Relaxed structures: LaCuPdSb2

In LaCuPdSb2, one Sb atom in 12 (4-fold site) was replaced by Si, In or Bi. All runs used one cell of 30 atoms, in which the atoms and the lattice relaxed.

LaCuPdSb2 (Cmme), relaxed in r2SCAN:
{"group": "Cmme", "cell": {"a": 6.563, "b": 6.57, "c": 10.395}, "sites": [["Cu", "4g", 0, 0.25, 0.6251], ["La", "4g", 0, 0.25, 0.2363], ["Pd", "4a", 0.25, 0, 0], ["Sb", "4b", 0.25, 0, 0.5], ["Sb", "4g", 0, 0.25, 0.8673]]}

LaCuPdSb2 (Cmme), relaxed in PBEsol:
{"group": "Cmme", "cell": {"a": 6.488, "b": 6.491, "c": 10.299}, "sites": [["Cu", "4g", 0, 0.25, 0.6258], ["La", "4g", 0, 0.25, 0.2386], ["Pd", "4a", 0.25, 0, 0], ["Sb", "4b", 0.25, 0, 0.5], ["Sb", "4g", 0, 0.25, 0.8677]]}

LaCuPdSb2 (started in Cmme), relaxed in HSE06:
{"group": "P4/nmm", "origin": 2, "cell": {"a": 4.608, "c": 10.54}, "sites": [["Cu", "2c", 0.25, 0.25, 0.3698], ["La", "2c", 0.25, 0.25, 0.7666], ["Pd", "2a", 0.25, 0.75, 0], ["Sb", "2b", 0.25, 0.75, 0.5], ["Sb", "2c", 0.25, 0.25, 0.1311]]}

LaCuPdSb2 (Cmme), relaxed in HISS:
{"group": "Cmme", "cell": {"a": 6.497, "b": 6.504, "c": 10.554}, "sites": [["Cu", "4g", 0, 0.25, 0.3692], ["La", "4g", 0, 0.25, 0.7675], ["Pd", "4a", 0.25, 0, 0], ["Sb", "4b", 0.25, 0, 0.5], ["Sb", "4g", 0, 0.25, 0.1313]]}

Si substituting for Sb (4-fold site) in LaCuPdSb2 (Cmme), 1 in 12, relaxed in r2SCAN:
{"group": "C222", "cell": {"a": 6.526, "b": 19.552, "c": 10.342}, "sites": [["Cu", "4k", 0.25, 0.25, 0.6222], ["Cu", "8l", 0.2256, 0.0745, 0.3798], ["La", "4k", 0.25, 0.25, 0.2415], ["La", "8l", 0.2463, 0.0819, 0.7574], ["Pd", "2a", 0, 0, 0], ["Pd", "2b", 0, 0.5, 0], ["Pd", "4g", 0, 0.1666, 0], ["Pd", "4g", 0, 0.333, 0], ["Sb", "2c", 0, 0.5, 0.5], ["Sb", "4h", 0, 0.1647, 0.5], ["Sb", "4h", 0, 0.337, 0.5], ["Sb", "4k", 0.25, 0.25, 0.866], ["Sb", "8l", 0.2493, 0.4164, 0.1349], ["Si", "2d", 0, 0, 0.5]]}

Si substituting for Sb (4-fold site) in LaCuPdSb2 (Cmme), 1 in 12, relaxed in PBEsol:
{"group": "C222", "cell": {"a": 6.452, "b": 19.334, "c": 10.24}, "sites": [["Cu", "4k", 0.25, 0.25, 0.6229], ["Cu", "8l", 0.2274, 0.0751, 0.3793], ["La", "4k", 0.25, 0.25, 0.2429], ["La", "8l", 0.2462, 0.0819, 0.7557], ["Pd", "2a", 0, 0, 0], ["Pd", "2b", 0, 0.5, 0], ["Pd", "4g", 0, 0.1665, 0], ["Pd", "4g", 0, 0.3332, 0], ["Sb", "2c", 0, 0.5, 0.5], ["Sb", "4h", 0, 0.165, 0.5], ["Sb", "4h", 0, 0.3367, 0.5], ["Sb", "4k", 0.25, 0.25, 0.8664], ["Sb", "8l", 0.2491, 0.4165, 0.1348], ["Si", "2d", 0, 0, 0.5]]}

Si substituting for Sb (4-fold site) in LaCuPdSb2 (Cmme), 1 in 12, relaxed in HSE06:
{"group": "C222", "cell": {"a": 6.475, "b": 19.449, "c": 10.46}, "sites": [["Cu", "4k", 0.25, 0.25, 0.6261], ["Cu", "8l", 0.2269, 0.0744, 0.3743], ["La", "4k", 0.25, 0.25, 0.2399], ["La", "8l", 0.2474, 0.0821, 0.7598], ["Pd", "2a", 0, 0, 0], ["Pd", "2b", 0, 0.5, 0], ["Pd", "4g", 0, 0.1671, 0], ["Pd", "4g", 0, 0.3327, 0], ["Sb", "2c", 0, 0.5, 0.5], ["Sb", "4h", 0, 0.1638, 0.5], ["Sb", "4h", 0, 0.3368, 0.5], ["Sb", "4k", 0.25, 0.25, 0.8671], ["Sb", "8l", 0.2495, 0.4162, 0.1326], ["Si", "2d", 0, 0, 0.5]]}

In substituting for Sb (4-fold site) in LaCuPdSb2 (Cmme), 1 in 12, relaxed in r2SCAN:
{"group": "C222", "cell": {"a": 6.55, "b": 19.629, "c": 10.415}, "sites": [["Cu", "4k", 0.25, 0.25, 0.6222], ["Cu", "8l", 0.2459, 0.4181, 0.3725], ["In", "2d", 0, 0, 0.5], ["La", "4k", 0.25, 0.25, 0.2406], ["La", "8l", 0.2486, 0.0829, 0.7615], ["Pd", "2a", 0, 0, 0], ["Pd", "2b", 0, 0.5, 0], ["Pd", "4g", 0, 0.168, 0], ["Pd", "4g", 0, 0.332, 0], ["Sb", "2c", 0, 0.5, 0.5], ["Sb", "4h", 0, 0.1623, 0.5], ["Sb", "4h", 0, 0.3339, 0.5], ["Sb", "4k", 0.25, 0.25, 0.8649], ["Sb", "8l", 0.2498, 0.416, 0.1314]]}

In substituting for Sb (4-fold site) in LaCuPdSb2 (Cmme), 1 in 12, relaxed in PBEsol:
{"group": "C222", "cell": {"a": 6.475, "b": 19.404, "c": 10.322}, "sites": [["Cu", "4k", 0.25, 0.25, 0.6232], ["Cu", "8l", 0.2464, 0.4178, 0.3722], ["In", "2d", 0, 0, 0.5], ["La", "4k", 0.25, 0.25, 0.2422], ["La", "8l", 0.2491, 0.083, 0.7597], ["Pd", "2a", 0, 0, 0], ["Pd", "2b", 0, 0.5, 0], ["Pd", "4g", 0, 0.1679, 0], ["Pd", "4g", 0, 0.3322, 0], ["Sb", "2c", 0, 0.5, 0.5], ["Sb", "4h", 0, 0.1629, 0.5], ["Sb", "4h", 0, 0.3338, 0.5], ["Sb", "4k", 0.25, 0.25, 0.8653], ["Sb", "8l", 0.25, 0.4161, 0.1313]]}

In substituting for Sb (4-fold site) in LaCuPdSb2 (Cmme), 1 in 12, relaxed in HSE06:
{"group": "C222", "cell": {"a": 6.506, "b": 19.512, "c": 10.535}, "sites": [["Cu", "4k", 0.25, 0.25, 0.6266], ["Cu", "8l", 0.2466, 0.4183, 0.368], ["In", "2d", 0, 0, 0.5], ["La", "4k", 0.25, 0.25, 0.2384], ["La", "8l", 0.2488, 0.083, 0.7635], ["Pd", "2a", 0, 0, 0], ["Pd", "2b", 0, 0.5, 0], ["Pd", "4g", 0, 0.168, 0], ["Pd", "4g", 0, 0.332, 0], ["Sb", "2c", 0, 0.5, 0.5], ["Sb", "4h", 0, 0.1626, 0.5], ["Sb", "4h", 0, 0.3345, 0.5], ["Sb", "4k", 0.25, 0.25, 0.8666], ["Sb", "8l", 0.2497, 0.416, 0.1296]]}

Bi substituting for Sb (4-fold site) in LaCuPdSb2 (Cmme), 1 in 12, relaxed in r2SCAN:
{"group": "C222", "cell": {"a": 6.576, "b": 19.734, "c": 10.437}, "sites": [["Bi", "2d", 0, 0, 0.5], ["Cu", "4k", 0.25, 0.25, 0.6253], ["Cu", "8l", 0.2375, 0.4138, 0.3717], ["La", "4k", 0.25, 0.25, 0.2354], ["La", "8l", 0.2485, 0.416, 0.7669], ["Pd", "2a", 0, 0, 0], ["Pd", "2b", 0, 0.5, 0], ["Pd", "4g", 0, 0.1673, 0], ["Pd", "4g", 0, 0.3328, 0], ["Sb", "2c", 0, 0.5, 0.5], ["Sb", "4h", 0, 0.1654, 0.5], ["Sb", "4h", 0, 0.3317, 0.5], ["Sb", "4k", 0.25, 0.25, 0.8667], ["Sb", "8l", 0.2497, 0.0835, 0.1315]]}

Bi substituting for Sb (4-fold site) in LaCuPdSb2 (Cmme), 1 in 12, relaxed in PBEsol:
{"group": "C222", "cell": {"a": 6.501, "b": 19.507, "c": 10.337}, "sites": [["Bi", "2d", 0, 0, 0.5], ["Cu", "4k", 0.25, 0.25, 0.6259], ["Cu", "8l", 0.2387, 0.4139, 0.3711], ["La", "4k", 0.25, 0.25, 0.2379], ["La", "8l", 0.2483, 0.416, 0.7646], ["Pd", "2a", 0, 0, 0], ["Pd", "2b", 0, 0.5, 0], ["Pd", "4g", 0, 0.1674, 0], ["Pd", "4g", 0, 0.3328, 0], ["Sb", "2c", 0, 0.5, 0.5], ["Sb", "4h", 0, 0.1657, 0.5], ["Sb", "4h", 0, 0.3319, 0.5], ["Sb", "4k", 0.25, 0.25, 0.867], ["Sb", "8l", 0.2496, 0.0835, 0.131]]}

Bi substituting for Sb (4-fold site) in LaCuPdSb2 (Cmme), 1 in 12, relaxed in HSE06:
{"group": "C222", "cell": {"a": 6.524, "b": 19.596, "c": 10.588}, "sites": [["Bi", "2d", 0, 0, 0.5], ["Cu", "4k", 0.25, 0.25, 0.6303], ["Cu", "8l", 0.238, 0.4138, 0.3669], ["La", "4k", 0.25, 0.25, 0.232], ["La", "8l", 0.2493, 0.4161, 0.7699], ["Pd", "2a", 0, 0, 0], ["Pd", "2b", 0, 0.5, 0], ["Pd", "4g", 0, 0.1672, 0], ["Pd", "4g", 0, 0.3329, 0], ["Sb", "2c", 0, 0.5, 0.5], ["Sb", "4h", 0, 0.1658, 0.5], ["Sb", "4h", 0, 0.332, 0.5], ["Sb", "4k", 0.25, 0.25, 0.8684], ["Sb", "8l", 0.2499, 0.0835, 0.13]]}

Bi substituting for Sb (4-fold site) in LaCuPdSb2 (Cmme), 1 in 12, relaxed in HISS:
{"group": "C222", "cell": {"a": 6.507, "b": 19.56, "c": 10.595}, "sites": [["Bi", "2d", 0, 0, 0.5], ["Cu", "4k", 0.25, 0.25, 0.6307], ["Cu", "8l", 0.2377, 0.4137, 0.3665], ["La", "4k", 0.25, 0.25, 0.2312], ["La", "8l", 0.2495, 0.4161, 0.7706], ["Pd", "2a", 0, 0, 0], ["Pd", "2b", 0, 0.5, 0], ["Pd", "4g", 0, 0.1672, 0], ["Pd", "4g", 0, 0.3329, 0], ["Sb", "2c", 0, 0.5, 0.5], ["Sb", "4h", 0, 0.1659, 0.5], ["Sb", "4h", 0, 0.332, 0.5], ["Sb", "4k", 0.25, 0.25, 0.8681], ["Sb", "8l", 0.2499, 0.0835, 0.1303]]}
